Relaxed structures: SiGe3C4

In SiGe3C4, one Si atom in 4 was replaced by In, Sb or Bi. All runs used one cell of 32 atoms, in which the atoms and the lattice relaxed.

SiGe3C4 (P-43m), relaxed in PBEsol (GPAW):
{"group": "P-43m", "cell": {"a": 4.527}, "sites": [["C", "4e", 0.2572, 0.2572, 0.2572], ["Ge", "3d", 0, 0, 0.5], ["Si", "1b", 0.5, 0.5, 0.5]]}

In substituting for Si in SiGe3C4 (P-43m), 1 in 4, relaxed in r2SCAN (VASP):
{"group": "I-43m", "cell": {"a": 9.125}, "sites": [["C", "8c", 0.137, 0.137, 0.863], ["C", "24g", 0.1192, 0.1192, 0.378], ["Ge", "24g", 0.0018, 0.2526, 0.7474], ["In", "2a", 0, 0, 0], ["Si", "6b", 0, 0, 0.5]]}

In substituting for Si in SiGe3C4 (P-43m), 1 in 4, relaxed in PBEsol (GPAW):
{"group": "I-43m", "cell": {"a": 9.14}, "sites": [["C", "8c", 0.1363, 0.1363, 0.8637], ["C", "24g", 0.1193, 0.1193, 0.378], ["Ge", "24g", 0.0014, 0.2526, 0.7474], ["In", "2a", 0, 0, 0], ["Si", "6b", 0, 0, 0.5]]}

Sb substituting for Si in SiGe3C4 (P-43m), 1 in 4, spin-polarized, relaxed in r2SCAN (VASP):
{"group": "I-43m", "cell": {"a": 9.118}, "sites": [["C", "8c", 0.1335, 0.1335, 0.8665], ["C", "24g", 0.1199, 0.1199, 0.3783], ["Ge", "24g", 0.0006, 0.2539, 0.2539], ["Sb", "2a", 0, 0, 0], ["Si", "6b", 0, 0, 0.5]]}

Sb substituting for Si in SiGe3C4 (P-43m), 1 in 4, spin-polarized, relaxed in PBEsol (GPAW):
{"group": "I-43m", "cell": {"a": 9.133}, "sites": [["C", "8c", 0.1328, 0.1328, 0.8672], ["C", "24g", 0.1199, 0.1199, 0.3782], ["Ge", "24g", 0.0008, 0.2538, 0.2538], ["Sb", "2a", 0, 0, 0], ["Si", "6b", 0, 0, 0.5]]}

Bi substituting for Si in SiGe3C4 (P-43m), 1 in 4, spin-polarized, relaxed in r2SCAN (VASP):
{"group": "I-43m", "cell": {"a": 9.169}, "sites": [["Bi", "2a", 0, 0, 0], ["C", "8c", 0.1427, 0.1427, 0.8573], ["C", "24g", 0.1185, 0.1185, 0.378], ["Ge", "24g", 0.0013, 0.255, 0.745], ["Si", "6b", 0, 0, 0.5]]}

Bi substituting for Si in SiGe3C4 (P-43m), 1 in 4, spin-polarized, relaxed in PBEsol (GPAW):
{"group": "I-43m", "cell": {"a": 9.179}, "sites": [["Bi", "2a", 0, 0, 0], ["C", "8c", 0.1414, 0.1414, 0.8586], ["C", "24g", 0.1188, 0.1188, 0.378], ["Ge", "24g", 0.0006, 0.255, 0.745], ["Si", "6b", 0, 0, 0.5]]}
